Computed properties of HfCoSi4 (Amm2)

HfCoSi4 was derived from HfTiSi4 (Amm2; itself made from TiSi2 by substitution) by replacing Ti by Co.

How was it computed?
We optimised the atoms and lattice with plane-wave PBEsol in VASP, keeping the symmetry. For comparison we relaxed it with the machine-learned potential PET-OMat-S.

Computing times, on virtual CPUs of a shared server
Method | k-points | One run
PBEsol (VASP) | 9×10×9 | 3.5 min on 1 CPU
PET-OMat-S | n/a | under 1 s on 1 CPU
One run is the wall time to compute the 6-atom cell from scratch, at fixed geometry with those k-points, plus any analysis of its bands, orbitals and charges, which differs between methods.

A machine-learned potential finds that this structure, once disturbed, distorts and gains at least 67 meV per atom. The density of states is a broadened average over interpolated bands, and can be 20% or more from the value at the Fermi level itself. The properties listed below are for a state with no moment on Co.

What does the calculation predict?
Property | PBEsol | PET-OMat-S
Formation energy (eV/atom) | −0.368 | −0.267
Volume per atom (Å³) | 13.74 | 14.19
Density of states at E_F (states/eV per atom) | 0.51 | n/a

It has no band gap in PBEsol.

What is known of its stability?
At 0 K, PET-OMat-S finds it unstable, with imaginary vibration at the zone centre (down to 47i cm⁻¹).

Where are the atoms?
The crystal is orthorhombic (Amm2). Its primitive cell in POSCAR format:
HfCoSi4
1.0
0 0 -3.5357
0 3.6519 0
6.3837 0 1.7679
Si Co Hf
4 1 1
Direct
0.4563 0.5 0.9126
0.5779 0 0.1557
0.7341 0.5 0.4683
0.2302 0 0.4604
0.1053 0.5 0.2105
0.8962 0 0.7925